AgCuN (P-6m2)

This crystal was built from AgZnN (P63mc; itself made from LiZnSb by substitution) by replacing Zn by Cu, then relaxing it anew from a structure of space group P-6m2.

Method
The geometry is from PBEsol (our DFT code, 420 eV cutoff) under symmetry constraints. Values from the machine-learned potential PET-OMAD-S follow a separate relaxation.

Computing times, on virtual CPUs of a shared Intel Xeon (Granite Rapids) server
Method | k-points | One run
PBEsol (our DFT code) | 14×14×10 | 54 s on 1 CPU
rSCAN (VASP) | 14×14×10 | not given
PET-OMAD-S | n/a | under 1 s on 1 CPU
One run is the wall time to compute the 3-atom cell from scratch, at fixed geometry with those k-points, plus any analysis of its bands, orbitals and charges, which differs between methods.

The density of states is a broadened average over interpolated bands, and can be 20% or more from the value at the Fermi level itself. The Fermi velocity is from interpolated bands, which at times puts it 10 to 20% too low.

Structure
data_AgCuN
_symmetry_space_group_name_H-M 'P-6m2'
_symmetry_Int_Tables_number 187
_cell_length_a 3.26
_cell_length_b 3.26
_cell_length_c 4.287
_cell_angle_alpha 90
_cell_angle_beta 90
_cell_angle_gamma 120
loop_
_atom_site_label
_atom_site_fract_x
_atom_site_fract_y
_atom_site_fract_z
N1 0.6667 0.3333 0.5
Cu1 0 0 0.5
Ag1 0.6667 0.3333 0

Properties
Property | PBEsol | PET-OMAD-S
Formation energy (eV/atom) | 0.572 | 0.572
Volume per atom (Å³) | 13.15 | 13.20
Density of states at E_F (states/eV per atom) | 0.40 | n/a
Mean Fermi velocity (10⁵ m/s) | 5.3 | n/a

It has no band gap in PBEsol, and the states at the Fermi level are mainly N p and Cu d.

Stability
At 0 K, PET-OMAD-S finds almost no stiffness against one strain. In PBEsol it is unstable against its elements.